Relaxed structures: Cd2Mg4S5Se

Shear strain was applied to Cd2Mg4S5Se between [11-20] and [0001]. The strain is the decrease of the right angle between them, in hundredths of a radian. Indices refer to the conventional cell of the ordered crystal (P3m1). Only the atoms relaxed in the strained cells.

Cd2Mg4S5Se (P3m1), relaxed in HSE06 (VASP):
{"group": "P3m1", "cell": {"a": 4.089, "c": 20.007}, "sites": [["Cd", "1a", 0, 0, 0.6754], ["Cd", "1b", "1/3", "2/3", 0.5031], ["Mg", "1a", 0, 0, 0.3201], ["Mg", "1b", "1/3", "2/3", 0.0009], ["Mg", "1c", "2/3", "1/3", 0.1599], ["Mg", "1c", "2/3", "1/3", 0.8403], ["S", "1a", 0, 0, 0.8031], ["S", "1b", "1/3", "2/3", 0.1229], ["S", "1b", "1/3", "2/3", 0.6301], ["S", "1c", "2/3", "1/3", 0.2825], ["S", "1c", "2/3", "1/3", 0.9629], ["Se", "1a", 0, 0, 0.4487]]}

Cd2Mg4S5Se (P3m1), +1.5% shear strain between [11-20] and [0001], relaxed in HSE06 (VASP):
12
Lattice="2.0447 0.0154 3.5416 2.0447 0.0154 -3.5416 0.1497 20.0066 0" pbc="T T T"
Mg 2.044 0.033 -1.18
S 2.061 2.475 -1.179
Cd 2.117 10.08 -1.182
S 2.149 12.622 -1.182
Mg 4.12 6.435 0.001
Se 0.078 8.977 -0.001
Cd 4.189 13.543 -0.001
S 0.132 16.068 -0.001
Mg 2.058 3.214 1.182
S 2.078 5.668 1.181
Mg 2.175 16.827 1.18
S 2.196 19.28 1.181

Cd2Mg4S5Se (P3m1), +1.5% shear strain between [11-20] and [0001], relaxed in PBEsol (VASP):
12
Lattice="2.0374 0.0153 3.5289 2.0374 0.0153 -3.5289 0.1492 19.8923 0" pbc="T T T"
Mg 2.036 0.022 -1.176
S 2.055 2.462 -1.175
Cd 2.113 10.041 -1.177
S 2.139 12.557 -1.177
Mg 4.107 6.413 0.001
Se 0.081 8.952 -0.001
Cd 4.171 13.454 -0.001
S 0.129 15.955 -0.001
Mg 2.052 3.196 1.177
S 2.073 5.648 1.177
Mg 2.164 16.706 1.176
S 2.188 19.158 1.177

Cd2Mg4S5Se (P3m1), +1.5% shear strain between [11-20] and [0001], relaxed in r2SCAN (VASP):
12
Lattice="2.0417 0.0154 3.5364 2.0417 0.0154 -3.5364 0.1495 20.0115 0" pbc="T T T"
Mg 2.041 0.032 -1.178
S 2.059 2.474 -1.177
Cd 2.111 10.088 -1.18
S 2.147 12.625 -1.18
Mg 4.113 6.437 0.001
Se 0.075 8.975 -0.001
S 0.134 16.074 -0.001
Mg 2.056 3.216 1.18
S 2.074 5.668 1.18
Mg 2.173 16.83 1.178
S 2.194 19.282 1.179
Cd 2.142 13.535 3.535

Cd2Mg4S5Se (P3m1), +3% shear strain between [11-20] and [0001], relaxed in HSE06 (VASP):
12
Lattice="2.0447 0.0307 3.5416 2.0447 0.0307 -3.5416 0.2995 20.0066 0" pbc="T T T"
Mg 2.042 0.048 -1.177
S 2.078 2.491 -1.176
Cd 2.19 10.096 -1.185
S 2.254 12.637 -1.186
Mg 4.151 6.467 0.002
Se 0.155 8.977 -0.004
Cd 4.288 13.573 -0.005
S 0.265 16.067 -0.001
Mg 2.072 3.23 1.185
S 2.112 5.684 1.183
Mg 2.305 16.842 1.179
S 2.347 19.295 1.184

Cd2Mg4S5Se (P3m1), +3% shear strain between [11-20] and [0001], relaxed in PBEsol (VASP):
12
Lattice="2.0374 0.0306 3.5289 2.0374 0.0306 -3.5289 0.2984 19.8923 0" pbc="T T T"
Mg 2.034 0.037 -1.174
S 2.073 2.477 -1.172
Cd 2.189 10.057 -1.179
S 2.24 12.573 -1.18
Mg 4.138 6.444 0.002
Se 0.163 8.952 -0.003
Cd 4.266 13.485 -0.004
S 0.258 15.955 -0.002
Mg 2.067 3.212 1.18
S 2.108 5.663 1.179
Mg 2.29 16.721 1.175
S 2.338 19.173 1.178

Cd2Mg4S5Se (P3m1), +3% shear strain between [11-20] and [0001], relaxed in r2SCAN (VASP):
12
Lattice="2.0417 0.0307 3.5364 2.0417 0.0307 -3.5364 0.299 20.0115 0" pbc="T T T"
Mg 2.041 0.047 -1.176
S 2.076 2.488 -1.174
Cd 2.18 10.104 -1.183
S 2.252 12.641 -1.184
Mg 4.143 6.468 0.003
Se 0.15 8.974 -0.004
Cd 4.282 13.582 -0.005
S 0.268 16.074 -0.001
Mg 2.07 3.23 1.183
S 2.107 5.683 1.182
Mg 2.305 16.846 1.178
S 2.345 19.298 1.182

Cd2Mg4S5Se (P3m1), +4.5% shear strain between [11-20] and [0001], relaxed in HSE06 (VASP):
12
Lattice="2.0447 0.0461 3.5416 2.0447 0.0461 -3.5416 0.4492 20.0066 0" pbc="T T T"
Mg 2.041 0.063 -1.172
S 2.093 2.506 -1.169
Cd 2.262 10.112 -1.192
S 2.359 12.652 -1.192
Mg 4.181 6.498 0.005
Se 0.233 8.977 -0.011
S 0.398 16.067 -0.002
Mg 2.084 3.245 1.192
S 2.145 5.699 1.186
Mg 2.437 16.857 1.179
S 2.498 19.31 1.188
Cd 2.343 13.558 3.53

Cd2Mg4S5Se (P3m1), +4.5% shear strain between [11-20] and [0001], relaxed in PBEsol (VASP):
12
Lattice="2.0374 0.0458 3.5289 2.0374 0.0458 -3.5289 0.4476 19.8923 0" pbc="T T T"
Mg 2.029 0.052 -1.166
S 2.081 2.492 -1.162
Cd 2.272 10.073 -1.192
S 2.353 12.588 -1.19
Mg 4.159 6.476 0.008
Se 0.251 8.952 -0.015
S 0.393 15.954 -0.003
Mg 2.071 3.227 1.19
S 2.132 5.679 1.185
Mg 2.422 16.736 1.174
S 2.486 19.188 1.185
Cd 2.336 13.47 3.516

Cd2Mg4S5Se (P3m1), +4.5% shear strain between [11-20] and [0001], relaxed in r2SCAN (VASP):
12
Lattice="2.0417 0.0461 3.5364 2.0417 0.0461 -3.5364 0.4485 20.0115 0" pbc="T T T"
Mg 2.038 0.062 -1.17
S 2.088 2.504 -1.166
Cd 2.253 10.12 -1.193
S 2.36 12.656 -1.192
Mg 4.169 6.5 0.006
Se 0.228 8.974 -0.013
S 0.405 16.074 -0.002
Mg 2.079 3.246 1.191
S 2.137 5.698 1.186
Mg 2.44 16.861 1.178
S 2.495 19.313 1.187
Cd 2.343 13.567 3.524
